Relaxed structures: PtCu5

In PtCu5, one Cu atom in 30 (site 5 of 5) was replaced by Li, Co or Au. All runs used one cell of 36 atoms, in which the atoms and the lattice relaxed.

PtCu5 (Cm), relaxed in r2SCAN:
{"group": "Cm", "cell": {"a": 9.466, "b": 2.694, "c": 6.011, "beta": 106.64}, "sites": [["Cu", "2a", 0.1263, 0.5, 0.7362], ["Cu", "2a", 0.1701, 0.5, 0.3425], ["Cu", "2a", 0.2853, 0, 0.0822], ["Cu", "2a", 0.3314, 0, 0.6571], ["Cu", "2a", 0.4552, 0.5, 0.4119], ["Pt", "2a", 0.4992, 0.5, 0.9977]]}

PtCu5 (Cm), relaxed in PBEsol:
{"group": "Cm", "cell": {"a": 9.441, "b": 2.673, "c": 5.992, "beta": 106.57}, "sites": [["Cu", "2a", 0.1256, 0.5, 0.7355], ["Cu", "2a", 0.1705, 0.5, 0.3431], ["Cu", "2a", 0.2849, 0, 0.0806], ["Cu", "2a", 0.332, 0, 0.6586], ["Cu", "2a", 0.4547, 0.5, 0.411], ["Pt", "2a", 0.4998, 0.5, 0.9989]]}

PtCu5 (Cm), relaxed in HSE06:
{"group": "Cm", "cell": {"a": 9.56, "b": 2.727, "c": 6.064, "beta": 106.44}, "sites": [["Cu", "2a", 0.1252, 0.5, 0.7379], ["Cu", "2a", 0.1697, 0.5, 0.341], ["Cu", "2a", 0.2856, 0, 0.0804], ["Cu", "2a", 0.3322, 0, 0.6595], ["Cu", "2a", 0.4554, 0.5, 0.4104], ["Pt", "2a", 0.4995, 0.5, 0.9984]]}

Li substituting for Cu (site 5 of 5) in PtCu5 (Cm), 1 in 30, relaxed in r2SCAN:
36
Lattice="2.9785 4.0418 5.7851 2.9785 -4.0418 5.7851 9.4307 0 0.0213" pbc="T T T"
Li 2.556 0 0.457
Cu 10.437 -1.36 2.016
Cu 5.713 0 1.99
Cu 10.437 1.36 2.016
Cu 3.576 -1.357 2.388
Cu 8.294 0 2.395
Cu 3.576 1.357 2.388
Cu 6.7 -1.351 3.816
Cu 1.992 0 3.797
Cu 6.7 1.351 3.816
Cu 4.625 -2.687 4.251
Cu 9.34 -1.349 4.276
Cu 4.62 0 4.259
Cu 9.34 1.349 4.276
Cu 4.625 2.687 4.251
Pt 7.676 -2.696 5.791
Pt 2.984 -1.355 5.779
Pt 7.694 0 5.782
Pt 2.984 1.355 5.779
Pt 7.676 2.696 5.791
Cu 10.243 -2.702 6.275
Cu 5.526 -1.328 6.268
Cu 10.249 0 6.267
Cu 5.526 1.328 6.268
Cu 10.243 2.702 6.275
Cu 8.707 -1.35 7.774
Cu 13.414 0 7.8
Cu 8.707 1.35 7.774
Cu 11.268 -1.349 8.176
Cu 6.562 0 8.175
Cu 11.268 1.349 8.176
Cu 4.966 -1.343 9.597
Cu 9.685 0 9.587
Cu 4.966 1.343 9.597
Cu 12.301 0 10.06
Pt 5.981 0 11.562

Li substituting for Cu (site 5 of 5) in PtCu5 (Cm), 1 in 30, relaxed in PBEsol:
36
Lattice="2.9766 4.0108 5.7691 2.9766 -4.0108 5.7691 9.4107 0 0.0285" pbc="T T T"
Li 2.546 0 0.452
Cu 10.419 -1.346 2.018
Cu 5.706 0 1.992
Cu 10.419 1.346 2.018
Cu 3.568 -1.344 2.377
Cu 8.274 0 2.389
Cu 3.568 1.344 2.377
Cu 6.692 -1.34 3.818
Cu 1.993 0 3.795
Cu 6.692 1.34 3.818
Cu 4.615 -2.669 4.24
Cu 4.61 0 4.246
Cu 4.615 2.669 4.24
Cu 9.319 -1.338 4.265
Cu 9.319 1.338 4.265
Pt 7.669 -2.675 5.785
Pt 2.985 -1.344 5.768
Pt 7.685 0 5.777
Pt 2.985 1.344 5.768
Pt 7.669 2.675 5.785
Cu 5.518 -1.32 6.244
Cu 10.231 0 6.247
Cu 5.518 1.32 6.244
Cu 10.225 -2.679 6.255
Cu 10.225 2.679 6.255
Cu 8.697 -1.339 7.76
Cu 13.395 0 7.787
Cu 8.697 1.339 7.76
Cu 6.55 0 8.149
Cu 11.248 -1.338 8.155
Cu 11.248 1.338 8.155
Cu 4.965 -1.335 9.576
Cu 9.675 0 9.574
Cu 4.965 1.335 9.576
Cu 12.281 0 10.034
Pt 5.975 0 11.533

Co substituting for Cu (site 5 of 5) in PtCu5 (Cm), 1 in 30, spin-polarized, relaxed in r2SCAN:
36
Lattice="2.9757 4.0456 5.7727 2.9757 -4.0456 5.7727 9.445 0 0.0093" pbc="T T T"
Co 2.59 0 0.52
Cu 10.454 -1.356 1.987
Cu 5.719 0 1.968
Cu 10.454 1.356 1.987
Cu 3.588 -1.367 2.4
Cu 8.3 0 2.373
Cu 3.588 1.367 2.4
Cu 6.706 -1.341 3.781
Cu 1.988 0 3.784
Cu 6.706 1.341 3.781
Cu 4.649 -2.7 4.274
Cu 9.349 -1.344 4.251
Cu 4.632 0 4.255
Cu 9.349 1.344 4.251
Cu 4.649 2.7 4.274
Pt 7.674 -2.693 5.753
Pt 2.971 -1.349 5.756
Pt 7.692 0 5.76
Pt 2.971 1.349 5.756
Pt 7.674 2.693 5.753
Cu 10.24 -2.695 6.243
Cu 10.24 2.695 6.243
Cu 5.526 -1.332 6.265
Cu 10.25 0 6.25
Cu 5.526 1.332 6.265
Cu 8.703 -1.352 7.746
Cu 8.703 1.352 7.746
Cu 13.421 0 7.763
Cu 11.278 -1.354 8.148
Cu 11.278 1.354 8.148
Cu 6.567 0 8.171
Cu 9.686 0 9.545
Cu 4.954 -1.34 9.572
Cu 4.954 1.34 9.572
Cu 12.314 0 10.029
Pt 5.956 0 11.536

Co substituting for Cu (site 5 of 5) in PtCu5 (Cm), 1 in 30, spin-polarized, relaxed in PBEsol:
36
Lattice="2.9725 3.9969 5.7781 2.9725 -3.9969 5.7781 9.411 0 0.0215" pbc="T T T"
Pt 0.047 0 0.017
Co 2.565 0 0.454
Cu 10.437 -1.332 2.02
Cu 5.714 0 1.991
Cu 10.437 1.332 2.02
Cu 3.558 -1.329 2.374
Cu 8.275 0 2.381
Cu 3.558 1.329 2.374
Cu 6.692 -1.326 3.809
Cu 1.991 0 3.82
Cu 6.692 1.326 3.809
Cu 4.613 -2.661 4.249
Cu 4.613 2.661 4.249
Cu 9.315 -1.334 4.264
Cu 4.605 0 4.252
Cu 9.315 1.334 4.264
Pt 7.655 -2.666 5.783
Pt 12.383 -1.332 5.807
Pt 7.676 0 5.782
Pt 12.383 1.332 5.807
Pt 7.655 2.666 5.783
Cu 10.218 -2.676 6.248
Cu 5.506 -1.34 6.245
Cu 5.506 1.34 6.245
Cu 10.218 2.676 6.248
Cu 10.217 0 6.255
Cu 8.688 -1.34 7.764
Cu 13.397 0 7.795
Cu 8.688 1.34 7.764
Cu 11.242 -1.334 8.163
Cu 6.539 0 8.151
Cu 11.242 1.334 8.163
Cu 4.964 -1.322 9.604
Cu 9.653 0 9.591
Cu 4.964 1.322 9.604
Cu 12.277 0 10.041

Au substituting for Cu (site 5 of 5) in PtCu5 (Cm), 1 in 30, relaxed in r2SCAN:
36
Lattice="3.0496 4.0545 5.7561 3.0496 -4.0545 5.7561 9.6005 0 0.0494" pbc="T T T"
Au 2.573 0 0.526
Cu 5.851 0 1.999
Cu 3.699 -1.399 2.407
Cu 8.428 0 2.434
Cu 3.699 1.399 2.407
Cu 2.034 0 3.73
Cu 6.818 -1.359 3.821
Cu 6.818 1.359 3.821
Cu 4.689 -2.698 4.232
Cu 4.724 0 4.244
Cu 4.689 2.698 4.232
Cu 9.547 -1.333 4.283
Cu 9.547 1.333 4.283
Pt 3.036 -1.343 5.716
Pt 3.036 1.343 5.716
Pt 7.926 -2.687 5.753
Pt 7.861 0 5.764
Pt 7.926 2.687 5.753
Cu 5.654 -1.322 6.229
Cu 5.654 1.322 6.229
Cu 10.454 -2.669 6.293
Cu 10.459 0 6.275
Cu 10.454 2.669 6.293
Cu 13.598 -2.658 7.779
Cu 8.896 -1.33 7.76
Cu 13.671 0 7.754
Cu 8.896 1.33 7.76
Cu 13.598 2.658 7.779
Cu 6.694 0 8.129
Cu 11.494 -1.335 8.19
Cu 11.494 1.335 8.19
Cu 5.073 -1.361 9.509
Cu 5.073 1.361 9.509
Cu 9.893 0 9.578
Cu 12.625 0 10.043
Pt 15.592 0 11.53

Au substituting for Cu (site 5 of 5) in PtCu5 (Cm), 1 in 30, relaxed in PBEsol:
36
Lattice="3.0448 4.0201 5.7472 3.0448 -4.0201 5.7472 9.5716 0 0.0567" pbc="T T T"
Au 2.567 0 0.512
Cu 10.528 -1.381 2.033
Cu 5.837 0 2.005
Cu 10.528 1.381 2.033
Cu 3.68 -1.384 2.397
Cu 8.402 0 2.427
Cu 3.68 1.384 2.397
Cu 2.035 0 3.739
Cu 6.806 -1.346 3.828
Cu 6.806 1.346 3.828
Cu 4.675 -2.673 4.221
Cu 4.706 0 4.234
Cu 4.675 2.673 4.221
Cu 9.514 -1.323 4.276
Cu 9.514 1.323 4.276
Pt 3.037 -1.332 5.718
Pt 3.037 1.332 5.718
Pt 7.906 -2.665 5.758
Pt 7.845 0 5.769
Pt 7.906 2.665 5.758
Cu 5.639 -1.311 6.211
Cu 5.639 1.311 6.211
Cu 10.425 -2.651 6.273
Cu 10.43 0 6.259
Cu 10.425 2.651 6.273
Cu 8.879 -1.322 7.756
Cu 13.64 0 7.756
Cu 8.879 1.322 7.756
Cu 6.676 0 8.114
Cu 11.462 -1.327 8.172
Cu 11.462 1.327 8.172
Cu 5.068 -1.348 9.509
Cu 5.068 1.348 9.509
Cu 9.875 0 9.574
Cu 12.583 0 10.025
Pt 15.566 0 11.53

Au substituting for Cu (site 5 of 5) in PtCu5 (Cm), 1 in 30, relaxed in HSE06:
36
Lattice="3.0883 4.1028 5.8207 3.0883 -4.1028 5.8207 9.6867 0 0.0689" pbc="T T T"
Au 2.608 0 0.532
Cu 5.904 0 2.022
Cu 3.737 -1.415 2.431
Cu 3.737 1.415 2.431
Cu 8.514 0 2.457
Cu 2.064 0 3.791
Cu 6.895 -1.373 3.886
Cu 6.895 1.373 3.886
Cu 4.732 -2.732 4.298
Cu 4.764 0 4.308
Cu 4.732 2.732 4.298
Cu 9.622 -1.351 4.351
Cu 9.622 1.351 4.351
Pt 8 -2.719 5.836
Pt 3.077 -1.358 5.785
Pt 7.942 0 5.845
Pt 3.077 1.358 5.785
Pt 8 2.719 5.836
Cu 5.723 -1.345 6.297
Cu 10.568 0 6.343
Cu 5.723 1.345 6.297
Cu 10.564 -2.708 6.355
Cu 10.564 2.708 6.355
Cu 8.991 -1.348 7.846
Cu 8.991 1.348 7.846
Cu 13.744 -2.691 7.877
Cu 13.807 0 7.852
Cu 13.744 2.691 7.877
Cu 6.775 0 8.219
Cu 11.614 -1.354 8.279
Cu 11.614 1.354 8.279
Cu 5.138 -1.372 9.639
Cu 5.138 1.372 9.639
Cu 10.005 0 9.71
Cu 12.734 0 10.176
Pt 15.774 0 11.688
